Relaxed structures: HfZr2N3

One point defect at a time was put into HfZr2N3: N vacancy (site 3 of 3); Zr vacancy (site 3 of 3); Zr-on-Hf antisite. The perfect cell has 48 atoms. Its lattice was held, and the atoms relaxed.

A neutral N vacancy (site 3 of 3) in HfZr2N3 (P-6m2), 48-atom cell, relaxed in r2SCAN:
{"group": "P3m1", "cell": {"a": 6.344, "c": 16.402}, "sites": [["Hf", "1c", "2/3", "1/3", 0.4188], ["Hf", "1c", "2/3", "1/3", 0.7506], ["Hf", "3d", 0.1667, 0.3333, 0.7487], ["Hf", "3d", 0.1697, 0.3393, 0.4159], ["N", "1a", 0, 0, 0.1678], ["N", "1a", 0, 0, 0.34], ["N", "1a", 0, 0, 0.6648], ["N", "1a", 0, 0, 0.8307], ["N", "1a", 0, 0, 0.9994], ["N", "3d", 0, 0.5, 0.9995], ["N", "3d", 0.0002, 0.5001, 0.1674], ["N", "3d", 0.0009, 0.5004, 0.6679], ["N", "3d", 0.5001, 0.0002, 0.499], ["N", "3d", 0.5001, 0.0003, 0.8311], ["N", "3d", 0.5002, 0.0004, 0.3352], ["Zr", "1b", "1/3", "2/3", 0.25], ["Zr", "1b", "1/3", "2/3", 0.5815], ["Zr", "1b", "1/3", "2/3", 0.9158], ["Zr", "1c", "2/3", "1/3", 0.0833], ["Zr", "3d", 0.1667, 0.3333, 0.0832], ["Zr", "3d", 0.3333, 0.1666, 0.9161], ["Zr", "3d", 0.3335, 0.1667, 0.2516], ["Zr", "3d", 0.339, 0.1695, 0.5839]]}

A neutral N vacancy (site 3 of 3) in HfZr2N3 (P-6m2), 48-atom cell, relaxed in PBEsol:
{"group": "P3m1", "cell": {"a": 6.301, "c": 16.279}, "sites": [["Hf", "1c", "2/3", "1/3", 0.4186], ["Hf", "1c", "2/3", "1/3", 0.7506], ["Hf", "3d", 0.1666, 0.3332, 0.7487], ["Hf", "3d", 0.1696, 0.3391, 0.4156], ["N", "1a", 0, 0, 0.1677], ["N", "1a", 0, 0, 0.3397], ["N", "1a", 0, 0, 0.6643], ["N", "1a", 0, 0, 0.831], ["N", "1a", 0, 0, 0.9994], ["N", "3d", 0, 0.5, 0.335], ["N", "3d", 0, 0.5, 0.1674], ["N", "3d", 0.0001, 0.5, 0.9995], ["N", "3d", 0.0005, 0.5002, 0.6676], ["N", "3d", 0.5001, 0.0001, 0.8313], ["N", "3d", 0.5001, 0.0001, 0.4992], ["Zr", "1b", "1/3", "2/3", 0.2499], ["Zr", "1b", "1/3", "2/3", 0.5817], ["Zr", "1b", "1/3", "2/3", 0.916], ["Zr", "1c", "2/3", "1/3", 0.0833], ["Zr", "3d", 0.1667, 0.3333, 0.0831], ["Zr", "3d", 0.3334, 0.1667, 0.9163], ["Zr", "3d", 0.3334, 0.1667, 0.2516], ["Zr", "3d", 0.339, 0.1695, 0.5843]]}

A neutral Zr vacancy (site 3 of 3) in HfZr2N3 (P-6m2), 48-atom cell, relaxed in r2SCAN:
{"group": "P-6m2", "cell": {"a": 6.344, "c": 16.402}, "sites": [["Hf", "2h", "1/3", "2/3", 0.331], ["Hf", "6n", 0.3274, 0.1637, 0.3361], ["N", "2i", "2/3", "1/3", 0.084], ["N", "2i", "2/3", "1/3", 0.2527], ["N", "2i", "2/3", "1/3", 0.4173], ["N", "6n", 0.1657, 0.3313, 0.2509], ["N", "6n", 0.1668, 0.3336, 0.0838], ["N", "6n", 0.1743, 0.3486, 0.4127], ["Zr", "1c", "1/3", "2/3", 0], ["Zr", "2g", 0, 0, 0.1677], ["Zr", "3j", 0.3327, 0.1664, 0], ["Zr", "3k", 0.0125, 0.5062, 0.5], ["Zr", "6n", 0.5002, 0.0005, 0.1687]]}

A neutral Zr vacancy (site 3 of 3) in HfZr2N3 (P-6m2), 48-atom cell, relaxed in PBEsol:
{"group": "P-6m2", "cell": {"a": 6.301, "c": 16.279}, "sites": [["Hf", "2h", "1/3", "2/3", 0.331], ["Hf", "6n", 0.3285, 0.1643, 0.3362], ["N", "2i", "2/3", "1/3", 0.084], ["N", "2i", "2/3", "1/3", 0.2526], ["N", "2i", "2/3", "1/3", 0.4174], ["N", "6n", 0.1655, 0.331, 0.2508], ["N", "6n", 0.1668, 0.3336, 0.0838], ["N", "6n", 0.1737, 0.3473, 0.4131], ["Zr", "1c", "1/3", "2/3", 0], ["Zr", "2g", 0, 0, 0.1677], ["Zr", "3j", 0.3331, 0.1665, 0], ["Zr", "3k", 0.0109, 0.5054, 0.5], ["Zr", "6n", 0.5003, 0.0005, 0.1686]]}

A neutral Zr-on-Hf antisite in HfZr2N3 (P-6m2), 48-atom cell, relaxed in r2SCAN:
{"group": "P3m1", "cell": {"a": 6.344, "c": 16.402}, "sites": [["Hf", "1a", 0, 0, 0.7498], ["Hf", "3d", 0.0001, 0.5, 0.7497], ["Hf", "3d", 0.5001, 0.0001, 0.417], ["N", "1b", "1/3", "2/3", 0.1672], ["N", "1b", "1/3", "2/3", 0.3353], ["N", "1b", "1/3", "2/3", 0.499], ["N", "1b", "1/3", "2/3", 0.6678], ["N", "1b", "1/3", "2/3", 0.8313], ["N", "1b", "1/3", "2/3", 0.9994], ["N", "3d", 0.333, 0.1665, 0.167], ["N", "3d", 0.3331, 0.1665, 0.668], ["N", "3d", 0.3334, 0.1667, 0.9994], ["N", "3d", 0.3334, 0.1667, 0.8313], ["N", "3d", 0.3369, 0.1684, 0.4994], ["N", "3d", 0.337, 0.1685, 0.3348], ["Zr", "1a", 0, 0, 0.0832], ["Zr", "1a", 0, 0, 0.417], ["Zr", "1c", "2/3", "1/3", 0.2503], ["Zr", "1c", "2/3", "1/3", 0.5838], ["Zr", "1c", "2/3", "1/3", 0.916], ["Zr", "3d", 0.0001, 0.5, 0.0833], ["Zr", "3d", 0.1666, 0.3332, 0.2506], ["Zr", "3d", 0.1666, 0.3332, 0.5834], ["Zr", "3d", 0.1667, 0.3333, 0.916]]}

A neutral Zr-on-Hf antisite in HfZr2N3 (P-6m2), 48-atom cell, relaxed in PBEsol:
{"group": "P3m1", "cell": {"a": 6.301, "c": 16.279}, "sites": [["Hf", "1a", 0, 0, 0.7498], ["Hf", "3d", 0, 0.5, 0.7497], ["Hf", "3d", 0.5001, 0.0003, 0.417], ["N", "1b", "1/3", "2/3", 0.1672], ["N", "1b", "1/3", "2/3", 0.335], ["N", "1b", "1/3", "2/3", 0.4992], ["N", "1b", "1/3", "2/3", 0.6675], ["N", "1b", "1/3", "2/3", 0.8316], ["N", "1b", "1/3", "2/3", 0.9995], ["N", "3d", 0.333, 0.1665, 0.167], ["N", "3d", 0.333, 0.1665, 0.6677], ["N", "3d", 0.3334, 0.1667, 0.9995], ["N", "3d", 0.3334, 0.1667, 0.8316], ["N", "3d", 0.3362, 0.1681, 0.4996], ["N", "3d", 0.3363, 0.1681, 0.3346], ["Zr", "1a", 0, 0, 0.0832], ["Zr", "1a", 0, 0, 0.417], ["Zr", "1c", "2/3", "1/3", 0.2502], ["Zr", "1c", "2/3", "1/3", 0.5837], ["Zr", "1c", "2/3", "1/3", 0.9161], ["Zr", "3d", 0, 0.5, 0.0833], ["Zr", "3d", 0.1666, 0.3333, 0.5834], ["Zr", "3d", 0.1666, 0.3333, 0.2505], ["Zr", "3d", 0.1667, 0.3333, 0.9161]]}
